Relaxed structures: MgZrPd2

In MgZrPd2, every Mg atom was replaced by Sr, Ag or In. Each began in the structure of MgZrPd2, and the atoms and the lattice relaxed within its symmetry.

SrZrPd2 (P4/mmm), relaxed in PBEsol:
{"group": "P4/mmm", "cell": {"a": 3.408, "c": 7.375}, "sites": [["Pd", "2h", 0.5, 0.5, 0.3076], ["Sr", "1a", 0, 0, 0], ["Zr", "1b", 0, 0, 0.5]]}

InZrPd2 (P4/mmm), relaxed in PBEsol:
{"group": "P4/mmm", "cell": {"a": 3.386, "c": 6.266}, "sites": [["In", "1a", 0, 0, 0], ["Pd", "2h", 0.5, 0.5, 0.2679], ["Zr", "1b", 0, 0, 0.5]]}

AgZrPd2 (P4/mmm), held on the lattice of MgZrPd2, relaxed in PBEsol:
{"group": "P4/mmm", "cell": {"a": 3.051, "c": 7.177}, "sites": [["Ag", "1a", 0, 0, 0], ["Pd", "2h", 0.5, 0.5, 0.2502], ["Zr", "1b", 0, 0, 0.5]]}
